Crystal record: Ga5AlP2As4 (Pmm2)

The starting structure is that of GaAs (F-43m), with 1/6 of the Ga replaced by Al and 1/3 of the As replaced by P in one ordered arrangement.

Method
The geometry is from r2SCAN (VASP, 450 eV cutoff) under symmetry constraints. Single-point runs followed with G0W0@PBE (VASP).

Computing times, on virtual CPUs of a shared Intel Xeon server
Method | k-points | One run
r2SCAN (VASP) | 6×6×2 | not given
SCAN (GPAW) | 6×6×2 | 2.4 min on 2 CPUs
HSE06@PBE (GPAW) | 3×3×1 | 27 s on 2 CPUs
G0W0@PBE (VASP) | 3×3×1 | not given
One run is the wall time to compute the 12-atom cell from scratch, at fixed geometry with those k-points, plus any analysis of its bands, orbitals and charges, which differs between methods.

The G0W0@PBE k-mesh misses a band edge, which was reached by a step of 0.25 eV along the r2SCAN bands. The formation energy's elemental references include orthorhombic P. A review of the runs doubts the band gap from r2SCAN (VASP), as a threshold in the analysis may have set a very small gap to zero, or decided whether a gap counts as direct.

Structure
The crystal is orthorhombic (Pmm2). Its primitive cell in JSON:
{"lattice_angstrom": [[0.0, 0.0, 3.957], [3.9574, 0.0, 0.0], [0.0, 16.7781, 0.0]], "species": ["Al", "P", "P", "Ga", "Ga", "Ga", "Ga", "Ga", "As", "As", "As", "As"], "fractional": [[0.5, 0.5, 0.502], [0.5, 0.0, 0.7522], [0.5, 0.0, 0.0813], [0.0, 0.0, 0.0018], [0.5, 0.5, 0.1607], [0.0, 0.0, 0.3311], [0.0, 0.0, 0.6728], [0.5, 0.5, 0.8316], [0.0, 0.5, 0.2459], [0.5, 0.0, 0.4167], [0.0, 0.5, 0.5872], [0.0, 0.5, 0.9167]]}

Properties
Property | r2SCAN | G0W0@PBE
Band gap (eV) | 1.57 | 1.87
Formation energy (eV/atom) | −0.498 | n/a
Volume per atom (Å³) | 21.90 | n/a

In r2SCAN the gap is direct; the conduction edge is mainly Ga s, As s and P s. LDA+SOC in the program GPAW disagrees on the band gap, giving 0.85 eV. Local-orbital optB88-vdW in the program CP2K disagrees on the band gap, giving 0.96 eV.

Stability
At 0 K, PBEsol in the program VASP finds no imaginary vibration at the zone centre.